CrPBi (Pmn21)

This crystal was derived from WSbBi (Pmn21; itself made from CrSb2 by substitution) by replacing Sb by P, then replacing W by Cr.

The DFT code relaxed the cell in PBE, with the DFT code's soft PAW datasets, plane waves to 420 eV, Gaussian smearing of 0.1 eV. A copy was also relaxed with the machine-learned potential PET-OMat-S.

Computing times, on virtual CPUs of a shared Intel Xeon (Granite Rapids) server
Method | k-points | One run
PBE | 11×6×6 | 4.6 min on 2 CPUs
PET-OMat-S | n/a | under 1 s on 1 CPU
One run is the wall time to compute the 6-atom cell from scratch, at fixed geometry with those k-points, plus any analysis of its bands, orbitals and charges, which differs between methods.

The density of states is a broadened average over interpolated bands, and can be 20% or more from the value at the Fermi level itself. The formation energy's elemental references include orthorhombic P. Bulk CrPBi was computed with parallel spins. At its relaxed geometry under PBE, the lower of two antiparallel starts ends about 30 meV per magnetic atom higher, and no other order was tried.

Property | PBE | PET-OMat-S
Formation energy (eV/atom) | 0.042 | 0.059
Spin moment per atom (μB) | 0.91 | n/a
Volume per atom (Å³) | 21.06 | 20.85
Bulk modulus (GPa) | n/a | 62
Density of states at E_F (states/eV per atom) | 0.42 | n/a

It has no band gap in PBE, and the states at the Fermi level are mainly Cr d and Bi p.

At 0 K, PET-OMat-S finds no imaginary vibration in a supercell of 12 atoms. In PBE it is unstable against its elements.

data_CrPBi
_symmetry_space_group_name_H-M 'Pmn21'
_symmetry_Int_Tables_number 31
_cell_length_a 3.436
_cell_length_b 6.543
_cell_length_c 5.621
_cell_angle_alpha 90
_cell_angle_beta 90
_cell_angle_gamma 90
loop_
_atom_site_label
_atom_site_fract_x
_atom_site_fract_y
_atom_site_fract_z
P1 0 0.3916 0.2008
Cr1 0 0.6948 0.967
Bi1 0 0.1239 0.8323